Computed properties of Ca4Zn3In (I4/mmm)

The starting structure is a calculated one from the Alexandria database (agm005949958).

Structure relaxed by r2SCAN in our DFT code. Also run on that structure: the hybrid HSE06 (our DFT code). Relaxed separately: PBEsol (our DFT code) and the machine-learned potential PET-OMat-S.

Computing times, on virtual CPUs of a shared AMD EPYC server
Method | k-points | One run
r2SCAN (our DFT code) | 7×7×7 | 64 s on 1 CPU
r2SCAN (VASP) | 7×7×7 | not given
PBEsol (our DFT code) | 7×7×7 | 41 s on 1 CPU
r2SCAN+D3(BJ)-ATM (our DFT code) | 7×7×7 | 32 s on 1 CPU
HSE06 (our DFT code) | 7×7×7 | 36 s on 8 CPUs
PET-OMat-S | n/a | under 1 s on 1 CPU
One run is the wall time to compute the 8-atom cell from scratch, at fixed geometry with those k-points, plus any analysis of its bands, orbitals and charges, which differs between methods.

HSE06 tends to make a metal's bands too wide and its moments too large, so a GGA is often nearer to measurement. The density of states is a broadened average over interpolated bands, and can be 20% or more from the value at the Fermi level itself.

The crystal is tetragonal (I4/mmm). Its primitive cell in fractional coordinates:
a, b, c = 5.267, 5.267, 8.235 Å; α, β, γ = 71.35°, 71.35°, 90°
Ca 0.6282 0.1282 0.7435
Ca 0.3718 0.8718 0.2565
Ca 0.1282 0.6282 0.7435
Ca 0.8718 0.3718 0.2565
Zn 0 0 0
Zn 0.2506 0.2506 0.4987
Zn 0.7494 0.7494 0.5013
In 0.5 0.5 0

At 0 K, PBEsol finds no imaginary vibration at the zone centre.

Property | Method and value
Formation energy (eV/atom) | r2SCAN gives −0.315, PBEsol gives −0.282, PET-OMat-S gives −0.305
Volume per atom (Å³) | r2SCAN gives 25.47, PBEsol gives 24.60, PET-OMat-S gives 26.06
Bulk modulus (GPa) | PBEsol gives 38, PET-OMat-S gives 32
Density of states at E_F (states/eV per atom) | r2SCAN gives 0.55, HSE06 gives 0.49, PBEsol gives 0.58
Shear modulus (GPa) | PBEsol gives 24, PET-OMat-S gives 22
Debye temperature from elasticity (K) | PBEsol gives 277, PET-OMat-S gives 271
Highest phonon at Γ (cm⁻¹) | PBEsol gives 194, PET-OMat-S gives 182

It has no band gap in r2SCAN. It has none in HSE06 either.